Computed properties of Ti5Co6Cu (Immm)

The starting structure is a calculated one from the Alexandria database (agm006066666).

How was it computed?
We optimised the atoms and lattice with plane-wave r2SCAN in our DFT code, keeping the symmetry. We then ran the hybrid HSE06 (our DFT code) on the result. For comparison we relaxed it with PBEsol (our DFT code).

Computing times, on virtual CPUs of a shared AMD EPYC server
Method | k-points | One run
r2SCAN (our DFT code) | 8×8×8 | 83 s on 2 CPUs
r2SCAN (VASP) | 8×8×8 | not given
PBEsol (our DFT code) | 8×8×8 | 56 s on 2 CPUs
r2SCAN (our DFT code, second run) | 8×8×8 | 1.9 min on 1 CPU
HSE06 (our DFT code) | 8×8×8 | 2.4 min on 16 CPUs
PBEsol+DMFT (w2dynamics) | 8×8×8 | not given
One run is the wall time to compute the 12-atom cell from scratch, at fixed geometry with those k-points, plus any analysis of its bands, orbitals and charges, which differs between methods. DMFT's k-points and times are for primitive cells, which can have fewer atoms, and one run covers its bands and all the iterations of its loop.

The properties listed below are for a state with no moment on Co. HSE06 tends to make a metal's bands too wide and its moments too large, so a GGA is often nearer to measurement. The density of states is a broadened average over interpolated bands, and can be 20% or more from the value at the Fermi level itself.

Where are the atoms?
data_Ti5Co6Cu
_symmetry_space_group_name_H-M 'Immm'
_symmetry_Int_Tables_number 71
_cell_length_a 4.045
_cell_length_b 6.116
_cell_length_c 12.042
_cell_angle_alpha 90
_cell_angle_beta 90
_cell_angle_gamma 90
loop_
_atom_site_label
_atom_site_fract_x
_atom_site_fract_y
_atom_site_fract_z
Ti1 0 0 0
Ti2 0 0 0.3513
Ti3 0.5 0 0.1743
Co1 0.5 0.2252 0
Co2 0 0.2367 0.1701
Cu1 0 0.5 0

What does the calculation predict?
Property | Method and value
Formation energy (eV/atom) | r2SCAN gives −0.249, PBEsol gives −0.374
Volume per atom (Å³) | r2SCAN gives 12.41, PBEsol gives 12.22
Bulk modulus (GPa) | PBEsol gives 200
Density of states within 0.4 eV of E_F (states/eV per atom) | r2SCAN gives 0.84, HSE06 gives 0.43, PBEsol gives 0.92
Shear modulus (GPa) | PBEsol gives 51
Debye temperature from elasticity (K) | PBEsol gives 384

It has no band gap in r2SCAN, and the states at the Fermi level are mainly Co d and Ti d. It has none in HSE06 either. The force field EAM disagrees on the volume per atom, giving 13.75 Å³. Dynamical mean-field theory (PBEsol+DMFT in w2dynamics; U = 7.3 eV and J = 0.88 eV on Co d; U = 3.7 eV and J = 0.57 eV on Ti d) describes the paramagnet at 600 K. Such results depend on U and J. The paramagnet is a Fermi liquid. It has a mass enhancement of 1.4 and no large unscreened d moment.

What is known of its stability?
At 0 K, PBEsol finds no imaginary vibration at the zone centre.